Relaxed structures: BAs

Films of BAs with (110) faces were cut to different thicknesses. Each has the bulk's composition, and bare surfaces. The in-plane lattice was held at the bulk's, and all atoms relaxed.

The (110) surface of BAs (F-43m), 6.8 Å film, relaxed in PBEsol (GPAW):
8
Lattice="4.7745 0 0 0 3.3761 0 0 0 18.0641" pbc="T T F"
As 2.384 1.688 6.32
B 3.383 0 6.877
As 0.112 0 8.195
B 1.283 1.688 8.153
B 3.67 0 9.911
As 2.499 1.688 9.869
B 0.996 1.688 11.187
As 4.772 0 11.744

The (110) surface of BAs (F-43m), 10.1 Å film, relaxed in PBEsol (GPAW):
12
Lattice="4.7745 0 0 0 3.3761 0 0 0 21.4401" pbc="T T F"
As 2.351 1.688 6.326
B 3.347 0 6.879
As 0.086 0 8.185
B 1.257 1.688 8.17
B 3.64 0 9.889
As 2.45 1.688 9.861
As 0.062 0 11.579
B 1.253 1.688 11.551
B 3.644 0 13.27
As 2.473 1.688 13.256
B 0.959 1.688 14.561
As 4.738 0 15.115

The (110) surface of BAs (F-43m), 13.5 Å film, relaxed in PBEsol (GPAW):
16
Lattice="4.7745 0 0 0 3.3761 0 0 0 24.8162" pbc="T T F"
As 2.333 1.688 6.325
B 3.33 0 6.877
As 0.07 0 8.182
B 1.241 1.688 8.172
B 3.623 0 9.886
As 2.432 1.688 9.863
As 0.051 0 11.567
B 1.243 1.688 11.56
As 2.438 1.688 13.249
B 3.63 0 13.256
B 1.235 1.688 14.93
As 0.045 0 14.954
B 3.629 0 16.645
As 2.457 1.688 16.634
B 0.943 1.688 17.939
As 4.721 0 18.492

The (110) surface of BAs (F-43m), 16.9 Å film, relaxed in PBEsol (GPAW):
20
Lattice="4.7745 0 0 0 3.3761 0 0 0 28.1922" pbc="T T F"
As 2.323 1.688 6.324
B 3.32 0 6.876
As 0.06 0 8.181
B 1.231 1.688 8.171
B 3.612 0 9.885
As 2.422 1.688 9.862
As 0.041 0 11.565
B 1.234 1.688 11.561
B 3.62 0 13.253
As 2.427 1.688 13.25
As 0.04 0 14.942
B 1.233 1.688 14.939
B 3.622 0 16.632
As 2.429 1.688 16.627
As 0.035 0 18.33
B 1.225 1.688 18.307
B 3.619 0 20.021
As 2.447 1.688 20.011
B 0.932 1.688 21.316
As 4.71 0 21.868
